Relaxed structures: ZrW2TaC4

In ZrW2TaC4, every Ta atom was replaced by V, Nb, Mo or Hf. Each began in the structure of ZrW2TaC4, and the atoms and the lattice relaxed within its symmetry.

ZrW2TaC4 (C2/m), relaxed in vdW-DF2 (VASP) (doubtful: the cell's symmetry or starting geometry may have kept it from a lower structure):
{"group": "C2/m", "cell": {"a": 10.668, "b": 3.22, "c": 5.608, "beta": 99.99}, "sites": [["C", "4i", 0.1253, 0, 0.3642], ["C", "4i", 0.1315, 0.5, 0.8861], ["Ta", "2a", 0, 0, 0], ["W", "4i", 0.2495, 0, 0.729], ["Zr", "2d", 0, 0.5, 0.5]]}

ZrW2VC4 (C2/m), relaxed in PBEsol (VASP) (doubtful: the cells may differ in a second way, such as a distortion that only some of them made, so their differences needn't come from the stated change):
{"group": "C2/m", "cell": {"a": 10.24, "b": 3.074, "c": 5.406, "beta": 99.39}, "sites": [["C", "4i", 0.1196, 0.5, 0.8849], ["C", "4i", 0.1345, 0, 0.3657], ["V", "2a", 0, 0, 0], ["W", "4i", 0.2492, 0.5, 0.2273], ["Zr", "2d", 0, 0.5, 0.5]]}

ZrW2VC4 (C2/m), relaxed in vdW-DF2 (VASP) (doubtful: the cells may differ in a second way, such as a distortion that only some of them made, so their differences needn't come from the stated change):
{"group": "C2/m", "cell": {"a": 10.512, "b": 3.152, "c": 5.586, "beta": 99.05}, "sites": [["C", "4i", 0.1202, 0.5, 0.8833], ["C", "4i", 0.1339, 0, 0.3646], ["V", "2a", 0, 0, 0], ["W", "4i", 0.2458, 0.5, 0.2227], ["Zr", "2d", 0, 0.5, 0.5]]}

ZrW2NbC4 (C2/m), relaxed in vdW-DF2 (VASP) (doubtful: the cells may differ in a second way, such as a distortion that only some of them made, so their differences needn't come from the stated change):
{"group": "C2/m", "cell": {"a": 10.644, "b": 3.212, "c": 5.651, "beta": 99.27}, "sites": [["C", "4i", 0.1236, 0.5, 0.8751], ["C", "4i", 0.1353, 0, 0.3713], ["Nb", "2a", 0, 0, 0], ["W", "4i", 0.2479, 0.5, 0.2223], ["Zr", "2d", 0, 0.5, 0.5]]}

ZrW2MoC4 (C2/m), unstable to distortion according to a learned potential, relaxed in vdW-DF2 (VASP) (doubtful: the cells may differ in a second way, such as a distortion that only some of them made, so their differences needn't come from the stated change):
{"group": "C2/m", "cell": {"a": 10.611, "b": 3.172, "c": 5.695, "beta": 99.72}, "sites": [["C", "4i", 0.1278, 0.5, 0.8772], ["C", "4i", 0.1344, 0, 0.3713], ["Mo", "2a", 0, 0, 0], ["W", "4i", 0.2377, 0.5, 0.224], ["Zr", "2d", 0, 0.5, 0.5]]}

ZrW2HfC4 (C2/m), relaxed in PBEsol (VASP):
{"group": "C2/m", "cell": {"a": 10.512, "b": 3.157, "c": 5.471, "beta": 100.0}, "sites": [["C", "4i", 0.1315, 0.5, 0.8796], ["C", "4i", 0.1335, 0, 0.3753], ["Hf", "2a", 0, 0, 0], ["W", "4i", 0.2496, 0, 0.7516], ["Zr", "2d", 0, 0.5, 0.5]]}

ZrW2HfC4 (C2/m), relaxed in vdW-DF2 (VASP):
{"group": "C2/m", "cell": {"a": 10.788, "b": 3.243, "c": 5.623, "beta": 100.0}, "sites": [["C", "4i", 0.1307, 0.5, 0.8795], ["C", "4i", 0.133, 0, 0.3748], ["Hf", "2a", 0, 0, 0], ["W", "4i", 0.2499, 0, 0.7527], ["Zr", "2d", 0, 0.5, 0.5]]}

ZrW2HfC4 (C2/m), held on the lattice of ZrW2TaC4, relaxed in r2SCAN (VASP):
{"group": "C2/m", "cell": {"a": 10.447, "b": 3.155, "c": 5.493, "beta": 100.09}, "sites": [["C", "4i", 0.131, 0.5, 0.8797], ["C", "4i", 0.1333, 0, 0.3748], ["Hf", "2a", 0, 0, 0], ["W", "4i", 0.2497, 0, 0.7525], ["Zr", "2d", 0, 0.5, 0.5]]}

ZrW2HfC4 (C2/m), held on the lattice of ZrW2TaC4, relaxed in PBEsol (VASP):
{"group": "C2/m", "cell": {"a": 10.381, "b": 3.137, "c": 5.46, "beta": 100.13}, "sites": [["C", "4i", 0.1313, 0.5, 0.8794], ["C", "4i", 0.1333, 0, 0.3753], ["Hf", "2a", 0, 0, 0], ["W", "4i", 0.2496, 0, 0.7517], ["Zr", "2d", 0, 0.5, 0.5]]}

ZrW2HfC4 (C2/m), held on the lattice of ZrW2TaC4, relaxed in vdW-DF2 (VASP):
{"group": "C2/m", "cell": {"a": 10.668, "b": 3.22, "c": 5.608, "beta": 99.99}, "sites": [["C", "4i", 0.1306, 0.5, 0.8793], ["C", "4i", 0.1329, 0, 0.3749], ["Hf", "2a", 0, 0, 0], ["W", "4i", 0.2499, 0, 0.753], ["Zr", "2d", 0, 0.5, 0.5]]}
